Tetragonal Ta2CrIr from first principles

Ta2CrIr was modelled from Ta2CrRu (P4/mmm) by replacing Ru by Ir.

Method
Our DFT code relaxed the cell in r2SCAN, with our DFT code's soft PAW datasets, plane waves to 500 eV, Gaussian smearing of 0.1 eV. A copy was also relaxed with the hybrid HSE06 (our DFT code) and PBEsol (our DFT code).

Computing times, on virtual CPUs of a shared AMD EPYC server
Method | k-points | One run
r2SCAN (our DFT code) | 13×13×6 | 33 s on 1 CPU
r2SCAN (VASP) | 13×13×6 | not given
PBEsol (our DFT code) | 13×13×6 | 22 s on 1 CPU
r2SCAN+SOC (VASP) | 13×13×6 | not given
SCAN (VASP) | 13×13×6 | not given
HSE06 (our DFT code) | 11×11×5 | 31 s on 4 CPUs
HISS (our DFT code) | 11×11×5 | 32 s on 4 CPUs
RPA@r2SCAN (VASP) | n/a | not given
PBEsol+DMFT (w2dynamics) | 18×18×8 | not given
One run is the wall time to compute the 4-atom cell from scratch, at fixed geometry with those k-points, plus any analysis of its bands, orbitals and charges, which differs between methods. The RPA's time for a cell covers about twenty starts of its program, on the primitive cell and several k-meshes, which count as one run. DMFT's k-points and times are for primitive cells, which can have fewer atoms, and one run covers its bands and all the iterations of its loop.

The properties listed below are for a state with no moment on Cr. HSE06 tends to make a metal's bands too wide and its moments too large, so a GGA is often nearer to measurement. The density of states is a broadened average over interpolated bands, and can be 20% or more from the value at the Fermi level itself.

Structure
data_Ta2CrIr
_symmetry_space_group_name_H-M 'P4/mmm'
_symmetry_Int_Tables_number 123
_cell_length_a 3.136
_cell_length_b 3.136
_cell_length_c 6.242
_cell_angle_alpha 90
_cell_angle_beta 90
_cell_angle_gamma 90
loop_
_atom_site_label
_atom_site_fract_x
_atom_site_fract_y
_atom_site_fract_z
Cr1 0.5 0.5 0
Ir1 0.5 0.5 0.5
Ta1 0 0 0.2359

Properties
Formation energy (eV/atom): r2SCAN gives −0.298, HSE06 gives −0.222, PBEsol gives −0.290
Volume per atom (Å³): r2SCAN gives 15.35, HSE06 gives 15.23, PBEsol gives 15.11
Bulk modulus (GPa): PBEsol gives 264
Density of states at E_F (states/eV per atom): r2SCAN gives 0.66, HSE06 gives 0.54, PBEsol gives 0.69
Shear modulus (GPa): PBEsol gives 66
Debye temperature from elasticity (K): PBEsol gives 272

It has no band gap in r2SCAN, and the states at the Fermi level are mainly Ta d and Ir d. It has none in HSE06 or HISS either. The machine-learned potential SevenNet-0 disagrees on the shear modulus, giving 41 GPa. Dynamical mean-field theory (PBEsol+DMFT in w2dynamics; U = 4.5 eV and J = 0.7 eV on Cr d) describes the paramagnet at 600 K. Such results depend on U and J. The paramagnet is a Fermi liquid. It has a mass enhancement of 1.0 and no large unscreened d moment.

Stability
At 0 K, r2SCAN finds no imaginary vibration at the zone centre, though the machine-learned potential SevenNet-0 finds a vibration that is very soft or unstable. The RPA's numerical error is about 5 meV per atom in a crystal with a clear gap and 15 in one without, or at times three times that, so it doesn't resolve smaller differences. Its formation energies count from magnetic elements whose own energies can be 0.1 to 0.2 eV per atom off. In RPA@r2SCAN (VASP), at the r2SCAN geometry, this crystal's formation energy from the elements is −0.332 eV/atom.